Relaxed structures: AgCuIn2Se2Te2

In AgCuIn2Se2Te2, every Ag atom was replaced by Na or Au. Each began in the structure of AgCuIn2Se2Te2, and the atoms and the lattice relaxed within its symmetry.

AgCuIn2Se2Te2 (C2), relaxed in r2SCAN (VASP):
{"group": "C2", "cell": {"a": 8.655, "b": 12.273, "c": 6.155, "beta": 134.58}, "sites": [["Ag", "2a", 0, 0.0024, 0], ["Cu", "2b", 0, 0.2265, 0.5], ["In", "2a", 0, 0.4956, 0], ["In", "2b", 0, 0.7343, 0.5], ["Se", "4c", 0.2433, 0.1197, 0.5092], ["Te", "4c", 0.2362, 0.3569, 0.9619]]}

AgCuIn2Se2Te2 (C2), relaxed in PBEsol (Quantum ESPRESSO):
{"group": "C2", "cell": {"a": 8.56, "b": 12.222, "c": 6.091, "beta": 134.59}, "sites": [["Ag", "2a", 0, 0.9963, 0], ["Cu", "2b", 0, 0.2754, 0.5], ["In", "2a", 0, 0.5045, 0], ["In", "2b", 0, 0.7652, 0.5], ["Se", "4c", 0.235, 0.3806, 0.4966], ["Te", "4c", 0.2212, 0.1428, 0.9577]]}

AgCuIn2Se2Te2 (C2), relaxed in LDA (SIESTA):
{"group": "C2", "cell": {"a": 8.542, "b": 12.174, "c": 6.073, "beta": 134.6}, "sites": [["Ag", "2a", 0, 0.0028, 0], ["Cu", "2b", 0, 0.2258, 0.5], ["In", "2a", 0, 0.4949, 0], ["In", "2b", 0, 0.7352, 0.5], ["Se", "4c", 0.239, 0.1191, 0.5031], ["Te", "4c", 0.2372, 0.3576, 0.9581]]}

NaCuIn2Se2Te2 (C2), relaxed in PBEsol (Quantum ESPRESSO):
{"group": "C2", "cell": {"a": 8.571, "b": 12.233, "c": 6.111, "beta": 132.17}, "sites": [["Cu", "2b", 0, 0.2215, 0.5], ["In", "2a", 0, 0.4899, 0], ["In", "2b", 0, 0.738, 0.5], ["Na", "2a", 0, 0.0224, 0], ["Se", "4c", 0.2375, 0.6211, 0.4554], ["Te", "4c", 0.2334, 0.3489, 0.9567]]}

NaCuIn2Se2Te2 (C2), relaxed in LDA (SIESTA):
{"group": "C2", "cell": {"a": 8.522, "b": 12.152, "c": 6.053, "beta": 131.96}, "sites": [["Cu", "2b", 0, 0.2223, 0.5], ["In", "2a", 0, 0.4886, 0], ["In", "2b", 0, 0.739, 0.5], ["Na", "2a", 0, 0.0229, 0], ["Se", "4c", 0.2386, 0.6194, 0.4599], ["Te", "4c", 0.2365, 0.3503, 0.956]]}

AuCuIn2Se2Te2 (C2), relaxed in PBEsol (Quantum ESPRESSO):
{"group": "C2", "cell": {"a": 8.565, "b": 12.218, "c": 6.057, "beta": 134.57}, "sites": [["Au", "2a", 0, 0.9976, 0], ["Cu", "2b", 0, 0.2751, 0.5], ["In", "2a", 0, 0.5039, 0], ["In", "2b", 0, 0.7659, 0.5], ["Se", "4c", 0.2375, 0.381, 0.5038], ["Te", "4c", 0.2202, 0.1418, 0.9573]]}

AuCuIn2Se2Te2 (C2), relaxed in LDA (SIESTA):
{"group": "C2", "cell": {"a": 8.554, "b": 12.198, "c": 6.057, "beta": 134.68}, "sites": [["Au", "2a", 0, 0.9988, 0], ["Cu", "2b", 0, 0.2739, 0.5], ["In", "2a", 0, 0.5044, 0], ["In", "2b", 0, 0.7655, 0.5], ["Se", "4c", 0.237, 0.3806, 0.5009], ["Te", "4c", 0.2212, 0.142, 0.9578]]}

AuCuIn2Se2Te2 (C2), held on the lattice of AgCuIn2Se2Te2, relaxed in r2SCAN (VASP):
{"group": "C2", "cell": {"a": 8.655, "b": 12.271, "c": 6.156, "beta": 134.58}, "sites": [["Au", "2a", 0, 0.9964, 0], ["Cu", "2b", 0, 0.2272, 0.5], ["In", "2a", 0, 0.4986, 0], ["In", "2b", 0, 0.7346, 0.5], ["Se", "4c", 0.2372, 0.1192, 0.4986], ["Te", "4c", 0.2356, 0.3584, 0.9608]]}

AuCuIn2Se2Te2 (C2), held on the lattice of AgCuIn2Se2Te2, relaxed in PBEsol (Quantum ESPRESSO):
{"group": "C2", "cell": {"a": 8.56, "b": 12.223, "c": 6.092, "beta": 134.59}, "sites": [["Au", "2a", 0, 0.9975, 0], ["Cu", "2b", 0, 0.2749, 0.5], ["In", "2a", 0, 0.5035, 0], ["In", "2b", 0, 0.7654, 0.5], ["Se", "4c", 0.2378, 0.3813, 0.5039], ["Te", "4c", 0.2201, 0.1421, 0.9572]]}

AuCuIn2Se2Te2 (C2), held on the lattice of AgCuIn2Se2Te2, relaxed in LDA (SIESTA):
{"group": "C2", "cell": {"a": 8.543, "b": 12.18, "c": 6.073, "beta": 134.64}, "sites": [["Au", "2a", 0, 0.0015, 0], ["Cu", "2b", 0, 0.2259, 0.5], ["In", "2a", 0, 0.4958, 0], ["In", "2b", 0, 0.735, 0.5], ["Se", "4c", 0.2363, 0.1192, 0.4992], ["Te", "4c", 0.2365, 0.3577, 0.9573]]}
